Crystal record: BeCd6Se5Te2 (R3m)

This crystal was built from MgZn6Se5Te2 (R3m; itself made from ZnSe by substitution) by replacing Zn by Cd, then replacing Mg by Be.

How was it computed?
We optimised the atoms and lattice with plane-wave HSE06 in VASP, keeping the symmetry. For comparison we relaxed it with r2SCAN (VASP) and the machine-learned potential PET-MAD-S 1.6.

Computing times, on virtual CPUs of a shared Intel Xeon server
Method | k-points | One run
HSE06 (VASP) | 3×3×3 | 14 min on 16 CPUs
r2SCAN (VASP) | 6×6×6 | 4.2 min on 12 CPUs
PET-MAD-S 1.6 | n/a | under 1 s on 1 CPU
One run is the wall time to compute the 14-atom cell from scratch, at fixed geometry with those k-points, plus any analysis of its bands, orbitals and charges, which differs between methods. Semilocal runs correct the energies, forces and stresses of HSE06 (VASP) for a coarse k-mesh, and a single run's time leaves them out.

Spin-orbit coupling is left out of the properties listed below, though the crystal holds Te. The HSE06 k-mesh is coarse, which can put its gap about 0.1 eV off.

Where are the atoms?
Trigonal, R3m (No. 160, hexagonal axes), with a = 4.329 Å, c = 74.732 Å
Be 3a (0, 0, 0.7099)
Cd 3a (0, 0, 0.0016), 3a (0, 0, 0.4238), 3a (0, 0, 0.1442), 3a (0, 0, 0.8586), 3a (0, 0, 0.5730), 3a (0, 0, 0.2873)
Se 3a (0, 0, 0.6803), 3a (0, 0, 0.8232), 3a (0, 0, 0.5375), 3a (0, 0, 0.2518), 3a (0, 0, 0.9662)
Te 3a (0, 0, 0.3861), 3a (0, 0, 0.1065)

What does the calculation predict?
Band gap (eV): HSE06 gives 0.85, r2SCAN gives 0.39
Formation energy (eV/atom): HSE06 gives −0.675, r2SCAN gives −0.668, PET-MAD-S 1.6 gives −0.685
Volume per atom (Å³): HSE06 gives 28.88, r2SCAN gives 28.87, PET-MAD-S 1.6 gives 28.79
Bulk modulus (GPa): PET-MAD-S 1.6 gives 47

In HSE06 the gap is direct; the valence edge is mainly Te p; the conduction edge is mainly Cd s and Se s. PBEsol in the program VASP disagrees on the band gap, giving 0.00 eV.

What is known of its stability?
At 0 K, PET-MAD-S 1.6 finds no imaginary vibration in a supercell of 56 atoms.